Relaxed structures: PtSSe

In PtSSe, one Se atom in 12 (site 3 of 4) was replaced by P or Cl. All runs used one cell of 36 atoms, in which the atoms and the lattice relaxed.

PtSSe (P3m1), relaxed in rev-vdW-DF2 (VASP):
{"group": "P3m1", "cell": {"a": 3.681, "c": 19.794}, "sites": [["Pt", "1c", "2/3", "1/3", 0.002], ["Pt", "1c", "2/3", "1/3", 0.2371], ["Pt", "1c", "2/3", "1/3", 0.5038], ["Pt", "1c", "2/3", "1/3", 0.7527], ["S", "1a", 0, 0, 0.1767], ["S", "1a", 0, 0, 0.6922], ["S", "1a", 0, 0, 0.9427], ["S", "1b", "1/3", "2/3", 0.0615], ["Se", "1a", 0, 0, 0.4356], ["Se", "1b", "1/3", "2/3", 0.3042], ["Se", "1b", "1/3", "2/3", 0.5718], ["Se", "1b", "1/3", "2/3", 0.8198]]}

P substituting for Se (site 3 of 4) in PtSSe (P3m1), 1 in 12, relaxed in rev-vdW-DF2 (VASP):
{"group": "P31m", "cell": {"a": 6.37, "c": 19.529}, "sites": [["P", "1a", 0, 0, 0.5665], ["Pt", "3c", 0, 0.6664, 0.7486], ["Pt", "3c", 0, 0.6665, 0.2398], ["Pt", "3c", 0, 0.6666, 0.0016], ["Pt", "3c", 0, 0.6726, 0.5074], ["S", "1a", 0, 0, 0.0619], ["S", "2b", "1/3", "2/3", 0.0619], ["S", "3c", 0, 0.3299, 0.687], ["S", "3c", 0, 0.3321, 0.1786], ["S", "3c", 0, 0.333, 0.9414], ["Se", "1a", 0, 0, 0.308], ["Se", "1a", 0, 0, 0.8166], ["Se", "2b", "1/3", "2/3", 0.308], ["Se", "2b", "1/3", "2/3", 0.5749], ["Se", "2b", "1/3", "2/3", 0.8166], ["Se", "3c", 0, 0.3281, 0.4369]]}

Cl substituting for Se (site 3 of 4) in PtSSe (P3m1), 1 in 12, relaxed in rev-vdW-DF2 (VASP):
{"group": "P31m", "cell": {"a": 6.369, "c": 19.856}, "sites": [["Cl", "1a", 0, 0, 0.5705], ["Pt", "3c", 0, 0.6635, 0.4991], ["Pt", "3c", 0, 0.6656, 0.2373], ["Pt", "3c", 0, 0.6663, 0.7548], ["Pt", "3c", 0, 0.6664, 0.0033], ["S", "1a", 0, 0, 0.0627], ["S", "2b", "1/3", "2/3", 0.0626], ["S", "3c", 0, 0.3332, 0.1771], ["S", "3c", 0, 0.3335, 0.9441], ["S", "3c", 0, 0.3347, 0.6944], ["Se", "1a", 0, 0, 0.3055], ["Se", "1a", 0, 0, 0.8215], ["Se", "2b", "1/3", "2/3", 0.3041], ["Se", "2b", "1/3", "2/3", 0.5679], ["Se", "2b", "1/3", "2/3", 0.8217], ["Se", "3c", 0, 0.3343, 0.4322]]}
